Relaxed structures: Sc4Pd2AuIn

In Sc4Pd2AuIn, one Pd atom in 8 was replaced by Co or Ni. All runs used one cell of 32 atoms, in which the atoms and the lattice relaxed.

Sc4Pd2AuIn (R-3m), relaxed in PBEsol:
{"group": "R-3m", "cell": {"a": 4.735, "c": 23.327}, "sites": [["Au", "3a", 0, 0, 0], ["In", "3b", 0, 0, 0.5], ["Pd", "6c", 0, 0, 0.2417], ["Sc", "6c", 0, 0, 0.1201], ["Sc", "6c", 0, 0, 0.3715]]}

Sc4Pd2AuIn (R-3m), relaxed in HSE06:
{"group": "R-3m", "cell": {"a": 4.789, "c": 23.577}, "sites": [["Au", "3a", 0, 0, 0], ["In", "3b", 0, 0, 0.5], ["Pd", "6c", 0, 0, 0.2414], ["Sc", "6c", 0, 0, 0.1201], ["Sc", "6c", 0, 0, 0.3715]]}

Co substituting for Pd in Sc4Pd2AuIn (R-3m), 1 in 8, spin-polarized, relaxed in r2SCAN:
{"group": "R3m", "cell": {"a": 9.529, "c": 23.555}, "sites": [["Au", "3a", 0, 0, 0.0069], ["Au", "9b", 0.0078, 0.5039, 0.9959], ["Co", "3a", 0, 0, 0.2506], ["In", "3a", 0, 0, 0.5012], ["In", "9b", 0.0065, 0.5032, 0.4999], ["Pd", "3a", 0, 0, 0.7679], ["Pd", "9b", 0.0083, 0.5041, 0.2398], ["Pd", "9b", 0.0103, 0.5052, 0.7567], ["Sc", "3a", 0, 0, 0.1252], ["Sc", "3a", 0, 0, 0.3702], ["Sc", "3a", 0, 0, 0.6286], ["Sc", "3a", 0, 0, 0.8854], ["Sc", "9b", 0.0026, 0.5013, 0.1179], ["Sc", "9b", 0.0044, 0.5022, 0.8783], ["Sc", "9b", 0.0046, 0.5023, 0.3715], ["Sc", "9b", 0.1671, 0.3341, 0.9614]]}

Co substituting for Pd in Sc4Pd2AuIn (R-3m), 1 in 8, spin-polarized, relaxed in PBEsol:
{"group": "R3m", "cell": {"a": 9.429, "c": 23.342}, "sites": [["Au", "3a", 0, 0, 0.0087], ["Au", "9b", 0.0023, 0.5012, 0.9964], ["Co", "3a", 0, 0, 0.256], ["In", "3a", 0, 0, 0.5025], ["In", "9b", 0.0135, 0.5068, 0.4985], ["Pd", "3a", 0, 0, 0.7666], ["Pd", "9b", 0.0092, 0.5046, 0.2395], ["Pd", "9b", 0.0147, 0.5074, 0.7561], ["Sc", "3a", 0, 0, 0.1284], ["Sc", "3a", 0, 0, 0.369], ["Sc", "3a", 0, 0, 0.6281], ["Sc", "3a", 0, 0, 0.8871], ["Sc", "9b", 0.0024, 0.5012, 0.3711], ["Sc", "9b", 0.0061, 0.503, 0.1176], ["Sc", "9b", 0.0109, 0.5054, 0.8784], ["Sc", "9b", 0.1691, 0.3381, 0.9603]]}

Co substituting for Pd in Sc4Pd2AuIn (R-3m), 1 in 8, spin-polarized, relaxed in HSE06:
{"group": "R3m", "cell": {"a": 9.561, "c": 23.628}, "sites": [["Au", "3a", 0, 0, 0.9945], ["Au", "9b", 0.1709, 0.3419, 0.3378], ["Co", "3a", 0, 0, 0.7491], ["In", "3a", 0, 0, 0.4994], ["In", "9b", 0.1688, 0.3376, 0.8334], ["Pd", "3a", 0, 0, 0.2313], ["Pd", "9b", 0.1709, 0.3417, 0.0929], ["Pd", "9b", 0.1712, 0.3424, 0.5765], ["Sc", "3a", 0, 0, 0.1157], ["Sc", "3a", 0, 0, 0.3715], ["Sc", "3a", 0, 0, 0.6295], ["Sc", "3a", 0, 0, 0.8765], ["Sc", "9b", 0.0005, 0.5002, 0.3717], ["Sc", "9b", 0.1675, 0.335, 0.2151], ["Sc", "9b", 0.1676, 0.3352, 0.4552], ["Sc", "9b", 0.1695, 0.3389, 0.9616]]}

Ni substituting for Pd in Sc4Pd2AuIn (R-3m), 1 in 8, relaxed in r2SCAN:
{"group": "R3m", "cell": {"a": 9.53, "c": 23.502}, "sites": [["Au", "3a", 0, 0, 0.998], ["Au", "9b", 0.1669, 0.3337, 0.3332], ["In", "3a", 0, 0, 0.4988], ["In", "9b", 0.1676, 0.3353, 0.8334], ["Ni", "3a", 0, 0, 0.7609], ["Pd", "3a", 0, 0, 0.2408], ["Pd", "9b", 0.1675, 0.335, 0.0927], ["Pd", "9b", 0.1679, 0.3357, 0.5753], ["Sc", "3a", 0, 0, 0.1183], ["Sc", "3a", 0, 0, 0.3713], ["Sc", "3a", 0, 0, 0.6295], ["Sc", "3a", 0, 0, 0.8769], ["Sc", "9b", 0.0011, 0.5006, 0.6287], ["Sc", "9b", 0.0037, 0.5018, 0.3721], ["Sc", "9b", 0.1673, 0.3345, 0.2134], ["Sc", "9b", 0.1697, 0.3394, 0.4529]]}

Ni substituting for Pd in Sc4Pd2AuIn (R-3m), 1 in 8, relaxed in PBEsol:
{"group": "R3m", "cell": {"a": 9.447, "c": 23.296}, "sites": [["Au", "3a", 0, 0, 0.9985], ["Au", "9b", 0.0002, 0.5001, 0.9995], ["In", "3a", 0, 0, 0.4988], ["In", "9b", 0.1675, 0.335, 0.8335], ["Ni", "3a", 0, 0, 0.7611], ["Pd", "3a", 0, 0, 0.2421], ["Pd", "9b", 0.1673, 0.3345, 0.0919], ["Pd", "9b", 0.1675, 0.3351, 0.5758], ["Sc", "3a", 0, 0, 0.1188], ["Sc", "3a", 0, 0, 0.3714], ["Sc", "3a", 0, 0, 0.6292], ["Sc", "3a", 0, 0, 0.877], ["Sc", "9b", 0.0015, 0.5008, 0.6287], ["Sc", "9b", 0.0041, 0.502, 0.3723], ["Sc", "9b", 0.1673, 0.3346, 0.2131], ["Sc", "9b", 0.1698, 0.3395, 0.453]]}

Ni substituting for Pd in Sc4Pd2AuIn (R-3m), 1 in 8, relaxed in HSE06:
{"group": "R3m", "cell": {"a": 9.526, "c": 23.717}, "sites": [["Au", "3a", 0, 0, 0.0057], ["Au", "9b", 0.0034, 0.5017, 0.9964], ["In", "3a", 0, 0, 0.5001], ["In", "9b", 0.01, 0.505, 0.4983], ["Ni", "3a", 0, 0, 0.7729], ["Pd", "3a", 0, 0, 0.2572], ["Pd", "9b", 0.0087, 0.5044, 0.2394], ["Pd", "9b", 0.0098, 0.5049, 0.757], ["Sc", "3a", 0, 0, 0.1233], ["Sc", "3a", 0, 0, 0.3719], ["Sc", "3a", 0, 0, 0.6271], ["Sc", "3a", 0, 0, 0.8815], ["Sc", "9b", 0.0033, 0.5016, 0.6278], ["Sc", "9b", 0.0043, 0.5022, 0.878], ["Sc", "9b", 0.0081, 0.504, 0.3722], ["Sc", "9b", 0.1683, 0.3367, 0.4511]]}
